Magnetic moments of MgEu2CdP3 (C2/m)

The starting structure is that of Eu2Cd2As3 (C2/m), with the Cd on one of its sites replaced by Mg, and As replaced by P.

VASP relaxed the atoms and the lattice in PBE+U, with PBE PAW potentials (Mg, P, Cd, Eu), a 520 eV cutoff, Gaussian smearing of 0.1 eV, U = 6 eV on Eu f and 6×6×6 k-points along the computed cell's own vectors. The spins are collinear and spin–orbit coupling is left out, so no moment has an orbital part. An atom's moment is the part within a sphere round it, so the atoms' moments needn't add up to the cell's. In a test, a search of spin orders like the one below ended with antiparallel spins for three in four known antiferromagnets, and with parallel ones for seven in eight ferromagnets.

Computing times, on virtual CPUs of a shared Intel Xeon server
Method | k-points | Work | Runs | Total CPU time
PBE+U (VASP) | 6×6×6 | 1 cell of 14 atoms, relaxed | 7 | 48 h
A total includes any relaxation, mostly from another method's geometry, and further runs for band edges, spin states, other properties or references, whose cells and meshes can differ.

The PBE+U formation energy is against the pure elements, each relaxed by the same method, and has no fitted corrections. In a test on known compounds, such values lay typically 0.05 eV per atom from measured enthalpies, and over 0.18 in one case of ten. It doesn't show whether the crystal is stable against other compounds.

Net spin moment of the 14-atom cell: PBE+U gives 28.00 μB
Formation energy: PBE+U gives −0.865 eV/atom
Volume: PBE+U gives 23.88 Å³ per atom

In PBE+U the state given has parallel spins, and no gap or one of under 0.1 eV. Its spins started with sizes of 7 μB on Eu. The crystal was first relaxed from a start with parallel spins, and two other patterns of signs were then tried at that geometry. The first state is the one given. The nearest other had antiparallel spins that cancel, and lay within 1 meV per atom of Eu of it, above or below. So small a difference leaves the true order open. The relaxation kept the symmetry of the atoms and their starting spins. Any distortions of under 0.02 Å were then averaged out.

The crystal is monoclinic, C2/m (No. 12), with a = 16.053 Å, b = 4.320 Å, c = 11.999 Å, β = 126.5°. These and the sites are of the conventional cell, and the computed one has 14 atoms.

Element | Site | Position | Spin moment in PBE+U (μB)
Mg | 4i | 0.0418, 0, 0.3172 | 0.00
P | 4i | 0.0696, 0, 0.1147 | −0.04
P | 4i | 0.1568, 0, 0.8125 | −0.03
P | 4i | 0.3763, 0, 0.5346 | −0.03
Cd | 4i | 0.4076, 0, 0.3421 | 0.00
Eu | 4i | 0.2698, 0, 0.6720 | 6.72
Eu | 4i | 0.3902, 0, 0.0408 | 6.73